Magnetic moments of K3CuFeO4 (Cmcm)

The starting structure is that of K3Cu2O4 (Cmcm), with the Cu on one of its sites replaced by Fe.

Method
VASP relaxed the atoms and the lattice in PBE+U, with PBE PAW potentials (O, K_sv, Fe_pv, Cu), a 520 eV cutoff, Gaussian smearing of 0.05 eV, U = 5.3 eV on Fe d and 5×5×2 k-points along the computed cell's own vectors. r2SCAN was run once at that geometry, with no U, from the same starting spins. The spins are collinear and spin–orbit coupling is left out, so no moment has an orbital part. An atom's moment is the part within a sphere round it, so the atoms' moments needn't add up to the cell's. In a test, such moments on V to Ni lay typically 0.2 to 0.4 μB from measured ordered moments. In a test, a search of spin orders like the one below ended with antiparallel spins for three in four known antiferromagnets, and with parallel ones for seven in eight ferromagnets.

Computing times, on virtual CPUs of a shared Intel Xeon server
Method | k-points | Work | Runs | Total CPU time
PBE+U (VASP) | 5×5×2 | 1 cell of 18 atoms, relaxed | 8 | 4.2 h
r2SCAN (VASP) | 5×5×2 | 1 cell of 18 atoms, fixed geometry | 1 | 59 min
A total includes any relaxation, mostly from another method's geometry, and further runs for band edges, spin states, other properties or references, whose cells and meshes can differ.

The PBE+U formation energy is against the pure elements, each relaxed by the same method but with no U on Fe. It includes the fitted corrections of Wang et al. (2021) that the Materials Project uses: −0.687 eV for each O and −2.256 eV for each Fe. In a test on known compounds, such values lay typically 0.05 eV per atom from measured enthalpies, and over 0.18 in one case of ten. It doesn't show whether the crystal is stable against other compounds.

Results
Net spin moment of the 18-atom cell: PBE+U gives 8.00 μB, r2SCAN gives 8.01 μB
Formation energy: PBE+U gives −1.492 eV/atom
Volume: PBE+U gives 17.60 Å³ per atom

In PBE+U the state given has parallel spins, and a gap at the computed k-points. Its spins started with sizes of 5 μB on Fe and 1 μB on Cu. The crystal was first relaxed from a start with parallel spins, and two other patterns of signs were then tried at that geometry. The first state is the one given. The nearest other had antiparallel spins that don't cancel, with a net moment of 4.00 μB for this cell, and lay 7 meV per atom of Cu or Fe above it. So small a difference leaves the true order open. The relaxation kept the symmetry of the atoms and their starting spins. Any distortions of under 0.02 Å were then averaged out.

Structure
The crystal is orthorhombic (Cmcm). Its 18-atom cell in JSON:
{"lattice_angstrom": [[3.1131, -4.6284, 0.0], [3.1131, 4.6284, 0.0], [0.0, 0.0, 10.9955]], "species": ["O", "O", "O", "O", "O", "O", "O", "O", "K", "K", "K", "K", "K", "K", "Fe", "Fe", "Cu", "Cu"], "fractional": [[0.2689, 0.1417, 0.1122], [0.1417, 0.2689, 0.8878], [0.2689, 0.1417, 0.3878], [0.1417, 0.2689, 0.6122], [0.7311, 0.8583, 0.8878], [0.8583, 0.7311, 0.1122], [0.7311, 0.8583, 0.6122], [0.8583, 0.7311, 0.3878], [0.6515, 0.3485, 0.9302], [0.3485, 0.6515, 0.0698], [0.6515, 0.3485, 0.5698], [0.3485, 0.6515, 0.4302], [0.3099, 0.6901, 0.75], [0.6901, 0.3099, 0.25], [0.0, 0.0, 0.0], [0.0, 0.0, 0.5], [0.9377, 0.0623, 0.75], [0.0623, 0.9377, 0.25]]}

Spin moments in μB, in the same order of atoms:
PBE+U: 0.10 0.10 0.10 0.10 0.10 0.10 0.10 0.10 0.00 0.00 0.00 0.00 0.00 0.00 2.99 2.99 0.52 0.52
r2SCAN: 0.16 0.16 0.16 0.16 0.16 0.16 0.16 0.16 0.00 0.00 0.00 0.00 0.00 0.00 2.74 2.74 0.58 0.58